SnAu2SbBi2 (Cm)

This crystal was built from InAu2SbBi2 (R3m; itself made from AuIn2 by substitution) by replacing In by Sn.

How was it computed?
Our DFT code relaxed the cell in PBEsol, with our DFT code's soft PAW datasets, plane waves to 420 eV, Gaussian smearing of 0.1 eV. A copy was also relaxed with the hybrid HSE06 (our DFT code).

Computing times, on virtual CPUs of a shared AMD EPYC server
Method | k-points | One run
PBEsol (our DFT code) | 9×9×4 | 96 s on 1 CPU
r2SCAN (VASP) | 9×9×4 | not given
HISS+SOC (our DFT code) | 7×7×3 | 6.1 min on 12 CPUs
HSE06 (our DFT code) | 7×7×3 | 2.7 min on 4 CPUs
One run is the wall time to compute the 6-atom cell from scratch, at fixed geometry with those k-points, plus any analysis of its bands, orbitals and charges, which differs between methods.

HSE06 tends to make a metal's bands too wide and its moments too large, so a GGA is often nearer to measurement. The density of states is a broadened average over interpolated bands, and can be 20% or more from the value at the Fermi level itself. A review of the runs doubts the density of states from HISS+SOC (our DFT code), as the k-mesh, or the interpolation on it, may be too coarse.

Where are the atoms?
The crystal is monoclinic (Cm). Its primitive cell in JSON:
{"lattice_angstrom": [[2.2921, -3.9941, -0.0511], [4.605, 0.012, -0.0511], [-2.3866, 1.3779, 8.7803]], "species": ["Sn", "Sb", "Au", "Au", "Bi", "Bi"], "fractional": [[0.8789, 0.8789, 0.6285], [0.621, 0.621, 0.8706], [0.9906, 0.9906, 0.9746], [0.5085, 0.5085, 0.5225], [0.1234, 0.1234, 0.3744], [0.3777, 0.3777, 0.1295]]}

What does the calculation predict?
Property | PBEsol | HSE06
Formation energy (eV/atom) | −0.054 | −0.003
Volume per atom (Å³) | 26.85 | 27.79
Density of states at E_F (states/eV per atom) | 0.32 | 0.29

It has no band gap in PBEsol. It has none in HISS+SOC or HSE06 either. r2SCAN in our DFT code has no result, as it relaxes the crystal to another structure.

What is known of its stability?
The machine-learned potential PET-OMAD-S relaxes the crystal into a higher symmetry, or very nearly so.